Crystal record: Mn2CuCoSnGe (P3m1)

Mn2CuCoSnGe was derived from Mn2CuCoGe2 (P-6m2; itself made from MnNiGe by substitution) by making a 2 + 2 superlattice of Ge and Sn (0001) planes.

Method
VASP relaxed the cell in PBE, with PBE PAW potentials (Mn_pv, Co, Cu, Ge_d, Sn_d), a 500 eV cutoff, Gaussian smearing of 0.1 eV. A copy was also relaxed with the machine-learned potential PET-OMat-S.

Computing times, on virtual CPUs of a shared server
Method | k-points | One run
PBE (VASP) | 8×8×3 | 3.2 min on 8 CPUs
PET-OMat-S | n/a | under 1 s on 1 CPU
One run is the wall time to compute the 12-atom cell from scratch, at fixed geometry with those k-points, plus any analysis of its bands, orbitals and charges, which differs between methods.

The density of states is a broadened average over interpolated bands, and can be 20% or more from the value at the Fermi level itself. The formation energy's elemental references include antiferromagnetic fcc Mn. Bulk Mn2CuCoSnGe (2 + 2 superlattice) was computed with parallel spins. At its relaxed geometry under PBE, one antiparallel start ends within 15 meV per magnetic atom, so the true order is left open.

Structure
The crystal is trigonal (P3m1). Its primitive cell in fractional coordinates:
a, b, c = 4.254, 4.254, 10.991 Å; α, β, γ = 90°, 90°, 120°
Mn 0.3333 0.6667 0.1193
Mn 0.3333 0.6667 0.6292
Mn 0.3333 0.6667 0.3796
Mn 0.3333 0.6667 0.8792
Co 0.6667 0.3333 0.9717
Co 0.6667 0.3333 0.5274
Cu 0 0 0.2209
Cu 0 0 0.7615
Sn 0.6667 0.3333 0.2683
Sn 0 0 0.4976
Ge 0.6667 0.3333 0.7482
Ge 0 0 0.9971

Properties
Property | PBE | PET-OMat-S
Formation energy (eV/atom) | 0.018 | −0.003
Spin moment per atom (μB) | 1.15 | n/a
Volume per atom (Å³) | 14.35 | 14.20
Bulk modulus (GPa) | n/a | 94
Density of states within 0.4 eV of E_F (states/eV per atom) | 0.67 | n/a

It has no band gap in PBE, and the states at the Fermi level are mainly Mn d and Co d.

Stability
At 0 K, PET-OMat-S finds no imaginary vibration in a supercell of 48 atoms.